Relaxed structures: GdAlO3

Films of GdAlO3 with (100) faces were cut to different thicknesses. Each has the bulk's composition, and bare surfaces. The in-plane lattice was held at the bulk's, and all atoms relaxed.

The (100) surface of GdAlO3 (Pnma), 5.3 Å film, spin-polarized, relaxed in PBEsol:
20
Lattice="7.4266 0 0 0 5.2276 0 0 0 17.9097" pbc="T T F"
O 3.844 4.165 6.705
O 7.296 4.165 6.705
Gd 1.857 5.046 7.181
O 5.57 2.229 7.61
Gd 5.57 5.183 7.728
Al 3.798 2.757 7.846
Al 7.342 2.757 7.846
O 1.857 2.957 7.839
O 0.312 1.055 8.478
O 3.401 1.055 8.478
O 4.025 3.669 9.432
O 7.115 3.669 9.432
Al 0.085 0.143 10.064
Al 3.629 0.143 10.064
O 5.57 0.343 10.071
Gd 1.857 2.569 10.182
O 1.857 4.842 10.3
Gd 5.57 2.432 10.728
O 0.13 1.551 11.204
O 3.583 1.551 11.204

The (100) surface of GdAlO3 (Pnma), 5.3 Å film, spin-polarized, relaxed in r2SCAN:
20
Lattice="7.4444 0 0 0 5.2469 0 0 0 17.9097" pbc="T T F"
O 3.849 4.161 6.703
O 7.317 4.161 6.703
Gd 1.861 5.061 7.181
O 5.583 2.26 7.631
Gd 5.583 5.21 7.706
O 1.861 2.963 7.85
Al 3.806 2.769 7.854
Al 7.361 2.769 7.854
O 0.298 1.064 8.476
O 3.424 1.064 8.476
O 4.02 3.687 9.434
O 7.147 3.687 9.434
Al 0.084 0.145 10.055
Al 3.639 0.145 10.055
O 5.583 0.339 10.06
Gd 1.861 2.587 10.204
O 1.861 4.883 10.279
Gd 5.583 2.438 10.728
O 0.127 1.538 11.207
O 3.595 1.538 11.207

The (100) surface of GdAlO3 (Pnma), 8.0 Å film, spin-polarized, relaxed in PBEsol:
30
Lattice="7.4266 0 0 0 5.2276 0 0 0 20.5651" pbc="T T F"
O 3.832 4.269 6.701
O 7.308 4.269 6.701
Gd 1.857 5.092 7.35
O 5.57 2.207 7.423
O 1.857 2.829 7.616
Al 3.822 2.752 7.706
Al 7.318 2.752 7.706
Gd 5.57 5.208 7.779
O 0.262 1.118 8.636
O 3.451 1.118 8.636
O 4.02 3.697 9.264
O 7.12 3.697 9.264
Gd 1.857 2.518 9.937
Al 0 0 10.283
Al 3.713 0 10.283
O 5.57 0.396 10.274
O 1.857 4.832 10.291
Gd 5.57 2.71 10.629
O 0.306 1.531 11.301
O 3.407 1.531 11.301
O 3.975 4.109 11.929
O 7.165 4.109 11.929
Gd 1.857 0.02 12.786
O 5.57 2.399 12.949
Al 0.109 2.475 12.859
Al 3.605 2.475 12.859
O 1.857 3.02 13.143
Gd 5.57 0.136 13.216
O 0.119 0.959 13.864
O 3.594 0.959 13.864

The (100) surface of GdAlO3 (Pnma), 8.0 Å film, spin-polarized, relaxed in r2SCAN:
30
Lattice="7.4444 0 0 0 5.2469 0 0 0 20.5651" pbc="T T F"
O 3.84 4.27 6.691
O 7.327 4.27 6.691
Gd 1.861 5.115 7.333
O 5.583 2.24 7.444
O 1.861 2.844 7.623
Al 3.828 2.77 7.711
Al 7.338 2.77 7.711
Gd 5.583 5.235 7.761
O 0.253 1.131 8.633
O 3.469 1.131 8.633
O 4.015 3.72 9.259
O 7.151 3.72 9.259
Gd 1.861 2.533 9.951
Al 0 0 10.283
Al 3.722 0 10.283
O 5.583 0.379 10.27
O 1.861 4.868 10.295
Gd 5.583 2.714 10.614
O 0.293 1.527 11.306
O 3.429 1.527 11.306
O 3.975 4.116 11.932
O 7.192 4.116 11.932
Gd 1.861 0.011 12.804
O 5.583 2.403 12.942
Al 0.106 2.477 12.854
Al 3.616 2.477 12.854
O 1.861 3.007 13.121
Gd 5.583 0.132 13.232
O 0.117 0.977 13.874
O 3.605 0.977 13.874

The (100) surface of GdAlO3 (Pnma), 10.6 Å film, spin-polarized, relaxed in PBEsol:
40
Lattice="7.4266 0 0 0 5.2276 0 0 0 23.2205" pbc="T T F"
O 3.825 4.251 6.69
O 7.315 4.251 6.69
O 5.57 2.192 7.416
Gd 1.857 5.073 7.352
O 1.857 2.818 7.629
Al 3.815 2.738 7.708
Al 7.325 2.738 7.708
Gd 5.57 5.187 7.742
O 0.273 1.108 8.641
O 3.44 1.108 8.641
O 4.018 3.677 9.256
O 7.122 3.677 9.256
Gd 1.857 2.503 9.975
Al 3.744 0.01 10.246
Al 7.396 0.01 10.246
O 5.57 0.408 10.165
O 1.857 4.838 10.277
Gd 5.57 2.648 10.614
O 0.296 1.52 11.361
O 3.418 1.52 11.361
O 4.009 4.134 11.859
O 7.131 4.134 11.859
Gd 1.857 0.034 12.607
O 5.57 2.225 12.943
Al 0.031 2.624 12.974
Al 3.682 2.624 12.974
O 1.857 3.022 13.055
Gd 5.57 5.116 13.245
O 0.305 1.064 13.964
O 3.408 1.064 13.964
O 3.986 3.721 14.579
O 7.154 3.721 14.579
Al 0.101 0.124 15.513
Al 3.612 0.124 15.513
Gd 1.857 2.574 15.479
O 5.57 0.204 15.591
O 1.857 4.806 15.805
Gd 5.57 2.459 15.868
O 0.112 1.637 16.53
O 3.602 1.637 16.53

The (100) surface of GdAlO3 (Pnma), 10.6 Å film, spin-polarized, relaxed in r2SCAN:
40
Lattice="7.4444 0 0 0 5.2469 0 0 0 23.2205" pbc="T T F"
O 3.831 4.25 6.679
O 7.336 4.25 6.679
Gd 1.861 5.091 7.345
O 5.583 2.221 7.435
O 1.861 2.826 7.637
Al 3.821 2.752 7.712
Al 7.345 2.752 7.712
Gd 5.583 5.211 7.724
O 0.259 1.119 8.642
O 3.464 1.119 8.642
O 4.017 3.701 9.247
O 7.15 3.701 9.247
Gd 1.861 2.517 9.994
Al 3.753 0.008 10.245
Al 7.414 0.008 10.245
O 5.583 0.388 10.177
O 1.861 4.874 10.276
Gd 5.583 2.65 10.597
O 0.282 1.515 11.366
O 3.44 1.515 11.366
O 4.004 4.138 11.854
O 7.162 4.138 11.854
Gd 1.861 0.026 12.623
O 5.583 2.25 12.945
Al 0.03 2.632 12.975
Al 3.692 2.632 12.975
O 1.861 3.012 13.044
Gd 5.583 5.141 13.227
O 0.294 1.078 13.973
O 3.428 1.078 13.973
O 3.981 3.742 14.579
O 7.186 3.742 14.579
Al 0.099 0.129 15.509
Al 3.623 0.129 15.509
Gd 1.861 2.587 15.497
O 5.583 0.203 15.584
O 1.861 4.844 15.786
Gd 5.583 2.468 15.876
O 0.109 1.626 16.541
O 3.613 1.626 16.541
